Relaxed structures: Cu2ZnSiS4

In Cu2ZnSiS4, one S atom in 16 (site 2 of 4) was replaced by Br or Te. All runs used one cell of 32 atoms, in which the atoms and the lattice relaxed.

Cu2ZnSiS4 (Pc), relaxed in r2SCAN+D3(BJ)-ATM:
{"group": "Pc", "cell": {"a": 6.091, "b": 6.343, "c": 9.535, "beta": 129.67}, "sites": [["Cu", "2a", 0.0028, 0.1546, 0.0019], ["Cu", "2a", 0.7575, 0.3289, 0.2512], ["S", "2a", 0.1397, 0.3265, 0.2618], ["S", "2a", 0.3818, 0.1428, 0.0075], ["S", "2a", 0.6271, 0.3302, 0.7439], ["S", "2a", 0.8466, 0.1748, 0.4986], ["Si", "2a", 0.4996, 0.1732, 0.503], ["Zn", "2a", 0.2562, 0.3254, 0.7553]]}

Cu2ZnSiS4 (Pc), relaxed in r2SCANh:
{"group": "Pc", "cell": {"a": 6.115, "b": 6.373, "c": 9.586, "beta": 129.59}, "sites": [["Cu", "2a", 0.0024, 0.1537, 0.0017], ["Cu", "2a", 0.7573, 0.3285, 0.2513], ["S", "2a", 0.1427, 0.3264, 0.2636], ["S", "2a", 0.3826, 0.141, 0.0068], ["S", "2a", 0.625, 0.329, 0.7421], ["S", "2a", 0.8457, 0.1761, 0.4993], ["Si", "2a", 0.4995, 0.1736, 0.503], ["Zn", "2a", 0.2559, 0.3251, 0.7555]]}

Br substituting for S (site 2 of 4) in Cu2ZnSiS4 (Pc), 1 in 16, spin-polarized, relaxed in HSE06:
32
Lattice="6.1304 6.4003 0.022 -6.1999 6.467 -0.0729 6.2208 -0.0628 7.656" pbc="T T T"
S 3.79 5.51 0.041
S 0.933 7.526 0.024
Si 3.073 7.528 0.012
Si -3.1 7.603 -0.038
S -2.32 5.605 0.055
Cu -0.15 12.056 0.295
S -2.412 8.588 1.742
S 0.694 4.342 1.836
S 3.754 8.511 1.794
Zn -0.012 2.107 1.907
Cu 3.012 4.333 1.924
Zn -0.05 8.549 1.887
Cu 2.985 10.726 1.869
S 0.682 10.787 2.025
Si -0.053 5.319 3.612
S 0.713 7.341 3.727
S 3.913 11.744 3.707
Cu 3.063 0.995 3.798
S 4.023 5.233 3.848
S 6.871 7.316 3.841
Cu 3.033 7.353 3.768
Si 6.179 5.281 3.863
S 6.918 4.278 5.61
Cu 6.219 2.011 5.703
Zn 3.112 10.769 5.669
S 3.9 1.993 5.848
Cu 6.065 8.187 5.798
S 3.799 8.482 5.806
Zn 3.355 4.263 5.862
Br 7.035 10.564 6.087
Cu 6.209 5.366 7.549
S 7.176 1.128 7.63

Br substituting for S (site 2 of 4) in Cu2ZnSiS4 (Pc), 1 in 16, spin-polarized, relaxed in PBEsol:
32
Lattice="6.0566 6.3131 0.0168 -6.1192 6.373 -0.0606 6.1333 -0.0554 7.4946" pbc="T T T"
S 0.884 7.402 0.019
Si 3.035 7.419 0.012
Si -3.06 7.484 -0.031
S 3.767 5.396 0.06
S -2.272 5.476 0.081
Cu -0.146 11.886 0.29
S 0.718 4.277 1.765
S 3.704 8.421 1.806
S -2.384 8.484 1.763
Cu 2.952 10.57 1.843
Zn -0.019 2.08 1.868
Cu 2.974 4.261 1.88
Zn -0.053 8.432 1.869
S 0.704 10.635 1.947
Si -0.035 5.227 3.576
S 3.837 11.608 3.626
Cu 3.024 1.002 3.724
S 3.928 5.198 3.732
S 0.74 7.265 3.686
Cu 3.002 7.283 3.698
Si 6.099 5.222 3.78
S 6.818 7.26 3.774
S 6.821 4.196 5.536
Cu 6.123 2.007 5.572
S 3.767 8.363 5.636
Zn 3.061 10.615 5.555
S 3.861 1.97 5.671
Zn 3.316 4.207 5.718
Cu 5.973 8.07 5.676
Br 6.931 10.402 5.965
S 7.037 1.105 7.442
Cu 6.11 5.29 7.396

Br substituting for S (site 2 of 4) in Cu2ZnSiS4 (Pc), 1 in 16, spin-polarized, relaxed in r2SCAN:
32
Lattice="6.0954 6.3562 0.0179 -6.1612 6.4192 -0.0685 6.179 -0.0609 7.5704" pbc="T T T"
Si -3.081 7.541 -0.037
S 0.909 7.453 0.02
Si 3.053 7.471 0.011
S -2.298 5.536 0.064
S 3.783 5.451 0.051
Cu -0.153 11.973 0.296
S -2.396 8.535 1.749
S 0.711 4.307 1.794
S 3.73 8.468 1.797
Zn -0.017 2.092 1.888
Cu 2.993 4.295 1.901
Zn -0.049 8.494 1.871
Cu 2.968 10.649 1.853
S 0.697 10.713 1.982
Si -0.046 5.285 3.575
S 0.729 7.309 3.703
Cu 3.017 7.324 3.729
S 3.879 11.678 3.661
Cu 3.043 1.004 3.758
S 3.976 5.219 3.786
Si 6.14 5.252 3.819
S 6.85 7.289 3.806
Cu 6.169 2.009 5.637
S 6.875 4.234 5.567
Zn 3.092 10.687 5.605
Cu 6.018 8.112 5.735
S 3.789 8.419 5.715
S 3.883 1.979 5.755
Zn 3.334 4.231 5.781
Br 6.987 10.473 6.026
S 7.108 1.11 7.531
Cu 6.156 5.316 7.464

Br substituting for S (site 2 of 4) in Cu2ZnSiS4 (Pc), 1 in 16, spin-polarized, relaxed in r2SCAN+D3(BJ)-ATM:
32
Lattice="6.0737 6.3325 0.0167 -6.1383 6.3945 -0.069 6.1563 -0.0614 7.5358" pbc="T T T"
S 3.771 5.426 0.05
S 0.903 7.42 0.021
Si 3.042 7.441 0.009
Si -3.07 7.512 -0.039
S -2.288 5.512 0.064
Cu -0.151 11.927 0.288
S -2.387 8.505 1.743
S 0.709 4.288 1.786
S 3.718 8.437 1.791
Cu 2.958 10.607 1.843
Zn -0.018 2.081 1.88
Cu 2.981 4.279 1.893
Zn -0.051 8.466 1.859
S 0.697 10.672 1.969
Si -0.042 5.269 3.561
S 3.867 11.634 3.643
Cu 3.035 1.003 3.74
S 0.73 7.288 3.684
Cu 3.009 7.302 3.713
S 3.958 5.201 3.767
Si 6.118 5.233 3.801
S 6.829 7.263 3.787
S 6.852 4.215 5.544
Cu 6.144 2.005 5.609
Zn 3.081 10.644 5.579
S 3.869 1.971 5.724
Cu 5.995 8.08 5.708
S 3.776 8.387 5.682
Zn 3.319 4.213 5.752
Br 6.961 10.423 6.004
Cu 6.132 5.29 7.429
S 7.08 1.107 7.493

Br substituting for S (site 2 of 4) in Cu2ZnSiS4 (Pc), 1 in 16, spin-polarized, relaxed in r2SCANh:
32
Lattice="6.0951 6.3607 0.017 -6.1647 6.4276 -0.0731 6.1828 -0.066 7.5881" pbc="T T T"
S 3.776 5.462 0.044
S 0.914 7.461 0.02
Si 3.052 7.477 0.009
Si -3.084 7.552 -0.04
S -2.305 5.553 0.056
Cu -0.156 11.984 0.289
S -2.398 8.54 1.739
S 0.701 4.31 1.807
S 3.731 8.468 1.788
Cu 2.966 10.658 1.849
Zn -0.016 2.091 1.892
Cu 2.993 4.3 1.906
Zn -0.051 8.504 1.865
S 0.687 10.723 1.989
Si -0.049 5.297 3.575
S 0.72 7.314 3.696
Cu 3.017 7.322 3.734
S 3.884 11.68 3.666
Cu 3.045 0.999 3.768
S 3.985 5.213 3.803
Si 6.142 5.251 3.827
S 6.842 7.284 3.809
S 6.88 4.24 5.569
Zn 3.094 10.696 5.613
Cu 6.176 2.002 5.65
Cu 6.024 8.125 5.745
S 3.785 8.426 5.737
S 3.883 1.978 5.781
Zn 3.332 4.231 5.798
Br 6.989 10.478 6.038
Cu 6.161 5.314 7.478
S 7.12 1.111 7.553

Te substituting for S (site 2 of 4) in Cu2ZnSiS4 (Pc), 1 in 16, relaxed in HSE06:
32
Lattice="6.1831 6.456 -0.0012 -6.2032 6.4752 -0.0192 6.2023 -0.0214 7.5357" pbc="T T T"
S 0.957 1.194 0.025
Si -3.101 7.601 0.019
S 0.965 7.595 0.007
Si 3.111 7.589 0.018
S -2.301 5.61 0.075
S 3.805 5.568 0.066
Cu -0.095 12.065 0.192
S -2.397 8.613 1.779
S 3.799 8.578 1.797
Zn -0.018 2.117 1.941
S 0.708 4.37 1.933
Cu 3.03 4.35 1.914
Zn -0.035 8.6 1.866
Cu 3.046 10.802 1.856
S 0.736 10.822 1.989
Si -0.042 5.408 3.656
S 0.73 7.404 3.723
Cu 3.065 7.406 3.731
S 3.994 11.804 3.713
Cu 3.097 1.01 3.778
S 4.093 5.302 3.76
Si 6.237 5.314 3.777
S 6.954 7.327 3.78
Cu 6.22 2.075 5.646
S 6.939 4.329 5.552
Cu 6.053 8.306 5.645
Te 0.729 4.259 5.685
Zn 3.312 4.34 5.721
S 3.768 8.526 5.749
Zn 3.119 10.825 5.663
S 3.903 2.052 5.782
Cu 6.223 5.457 7.499

Te substituting for S (site 2 of 4) in Cu2ZnSiS4 (Pc), 1 in 16, relaxed in PBEsol:
32
Lattice="6.105 6.3703 -0.0022 -6.1234 6.3879 -0.0162 6.121 -0.0195 7.3946" pbc="T T T"
S 0.904 1.165 0.006
Si -3.063 7.485 0.022
S 0.912 7.462 -0.002
Si 3.07 7.483 0.016
S -2.245 5.489 0.092
S 3.78 5.456 0.085
Cu -0.102 11.911 0.204
S -2.373 8.518 1.794
Zn -0.042 8.496 1.833
S 3.745 8.492 1.806
Cu 3.006 10.652 1.824
Zn -0.027 2.094 1.909
S 0.732 4.305 1.857
Cu 2.992 4.282 1.878
S 0.752 10.68 1.913
Si -0.036 5.35 3.584
S 3.908 11.669 3.631
Cu 3.057 1.007 3.709
S 4 5.264 3.665
Si 6.157 5.253 3.707
Cu 3.028 7.327 3.662
S 6.896 7.268 3.726
S 0.756 7.35 3.673
Cu 6.136 2.062 5.533
S 6.846 4.246 5.493
Cu 5.966 8.185 5.545
S 3.877 2.022 5.623
Te 0.719 4.183 5.614
Zn 3.273 4.276 5.602
S 3.739 8.406 5.596
Zn 3.076 10.672 5.557
Cu 6.136 5.366 7.364

Te substituting for S (site 2 of 4) in Cu2ZnSiS4 (Pc), 1 in 16, relaxed in r2SCAN:
32
Lattice="6.148 6.4133 -0.002 -6.1674 6.4318 -0.0179 6.1656 -0.0208 7.4589" pbc="T T T"
S 0.932 1.176 0.017
Si -3.084 7.542 0.021
S 0.939 7.519 0.002
Si 3.091 7.534 0.017
S -2.274 5.548 0.083
S 3.797 5.51 0.076
Cu -0.102 11.985 0.196
S 3.776 8.537 1.8
S -2.385 8.567 1.786
Zn -0.038 8.551 1.845
Cu 3.026 10.727 1.84
Zn -0.022 2.107 1.924
S 0.724 4.338 1.891
Cu 3.012 4.314 1.895
S 0.747 10.753 1.949
Si -0.04 5.383 3.613
Cu 3.076 1.014 3.741
S 4.05 5.288 3.708
Si 6.2 5.284 3.739
S 0.744 7.381 3.695
Cu 3.046 7.375 3.694
S 3.954 11.741 3.668
S 6.93 7.298 3.752
S 6.897 4.285 5.518
Cu 6.179 2.068 5.587
Te 0.728 4.222 5.644
Cu 6.013 8.249 5.594
Zn 3.097 10.746 5.604
S 3.895 2.035 5.697
Zn 3.295 4.306 5.654
S 3.76 8.465 5.667
Cu 6.178 5.402 7.424

Te substituting for S (site 2 of 4) in Cu2ZnSiS4 (Pc), 1 in 16, relaxed in r2SCAN+D3(BJ)-ATM:
32
Lattice="6.1253 6.3858 -0.0024 -6.1456 6.4052 -0.0171 6.1426 -0.021 7.4246" pbc="T T T"
S 0.926 1.171 0.015
Si -3.075 7.51 0.021
S 0.933 7.485 0.001
Si 3.079 7.501 0.017
S -2.264 5.522 0.085
S 3.783 5.483 0.076
Cu -0.105 11.936 0.198
S -2.377 8.533 1.781
Zn -0.04 8.516 1.836
S 3.762 8.503 1.795
Cu 3.014 10.68 1.831
Zn -0.025 2.098 1.916
S 0.722 4.317 1.881
Cu 2.999 4.295 1.887
S 0.745 10.706 1.937
Si -0.041 5.361 3.598
Cu 3.066 1.014 3.723
S 4.032 5.268 3.689
Si 6.177 5.262 3.721
Cu 3.035 7.347 3.678
S 6.908 7.27 3.735
S 0.744 7.353 3.678
S 3.936 11.693 3.651
S 6.872 4.264 5.496
Cu 6.156 2.061 5.558
Te 0.726 4.203 5.622
Zn 3.284 4.287 5.627
Cu 5.988 8.213 5.567
S 3.745 8.43 5.637
Zn 3.083 10.7 5.579
S 3.882 2.027 5.667
Cu 6.155 5.375 7.391

Te substituting for S (site 2 of 4) in Cu2ZnSiS4 (Pc), 1 in 16, relaxed in r2SCANh:
32
Lattice="6.1507 6.416 -0.0017 -6.171 6.4353 -0.0186 6.1693 -0.0214 7.474" pbc="T T T"
S 0.941 1.181 0.021
Si -3.086 7.549 0.02
S 0.948 7.531 0.004
Si 3.093 7.538 0.018
S 3.792 5.52 0.07
S -2.282 5.56 0.079
Cu -0.101 11.99 0.193
S 3.779 8.534 1.794
S -2.384 8.567 1.778
Zn -0.037 8.553 1.848
Cu 3.027 10.733 1.842
Zn -0.021 2.106 1.927
S 0.716 4.34 1.905
Cu 3.013 4.319 1.9
S 0.741 10.756 1.961
Si -0.042 5.382 3.622
Cu 3.078 1.013 3.748
S 4.06 5.281 3.722
Si 6.204 5.284 3.746
S 0.736 7.375 3.697
Cu 3.047 7.373 3.701
S 3.962 11.74 3.679
S 6.927 7.294 3.755
S 6.902 4.293 5.519
Cu 6.184 2.066 5.599
Te 0.729 4.229 5.648
Cu 6.018 8.255 5.603
Zn 3.099 10.753 5.616
S 3.891 2.037 5.72
Zn 3.297 4.309 5.668
S 3.756 8.471 5.688
Cu 6.184 5.408 7.439
